Relaxed structures: VO2

The amount of Co in VO2 was varied, by putting it in place of one V atom in cells of 24 and 12 atoms. In each cell the atoms and the lattice relaxed.

VO2 (P42/mnm), spin-polarized, relaxed in HISS:
{"group": "P4_2/mnm", "cell": {"a": 4.503, "c": 2.846}, "sites": [["O", "4f", 0.1973, 0.1973, 0], ["V", "2b", 0, 0, 0.5]]}

Co substituting for V in VO2 (P42/mnm), 12.5% Co, spin-polarized, relaxed in PBEsol:
{"group": "Immm", "cell": {"a": 6.381, "b": 6.39, "c": 11.133}, "sites": [["Co", "2d", 0, 0.5, 0], ["O", "4g", 0, 0.203, 0], ["O", "4h", 0, 0.2016, 0.5], ["O", "8l", 0, 0.1994, 0.2507], ["O", "8m", 0.2003, 0.5, 0.1264], ["O", "8m", 0.2009, 0.5, 0.3749], ["V", "2b", 0, 0.5, 0.5], ["V", "4i", 0, 0, 0.1192], ["V", "4i", 0, 0, 0.3759], ["V", "4j", 0, 0.5, 0.2432]]}

Co substituting for V in VO2 (P42/mnm), 12.5% Co, spin-polarized, relaxed in HSE06:
{"group": "Immm", "cell": {"a": 6.364, "b": 6.383, "c": 11.261}, "sites": [["Co", "2d", 0, 0.5, 0], ["O", "4g", 0, 0.2032, 0], ["O", "4h", 0, 0.1982, 0.5], ["O", "8l", 0, 0.1943, 0.2475], ["O", "8m", 0.1995, 0.5, 0.1264], ["O", "8m", 0.2027, 0.5, 0.3768], ["V", "2b", 0, 0.5, 0.5], ["V", "4i", 0, 0, 0.1192], ["V", "4i", 0, 0, 0.3745], ["V", "4j", 0, 0.5, 0.2406]]}

Co substituting for V in VO2 (P42/mnm), 25% Co, spin-polarized, relaxed in PBEsol:
12
Lattice="1.4922 4.4912 2.3331 1.4699 -4.4912 2.3472 5.2761 0.0132 -0.0616" pbc="T T T"
O 4.491 -0.893 0.438
V 5.979 0.019 1.084
V 3.37 2.258 1.148
Co 3.358 -2.234 1.155
O 4.852 1.366 1.823
O 2.225 -3.575 1.872
O 4.864 -3.124 1.868
O 2.216 0.892 1.879
O 3.358 -1.343 2.82
O 5.994 -0.868 2.766
O 3.345 3.149 2.776
V 7.506 0.019 3.497
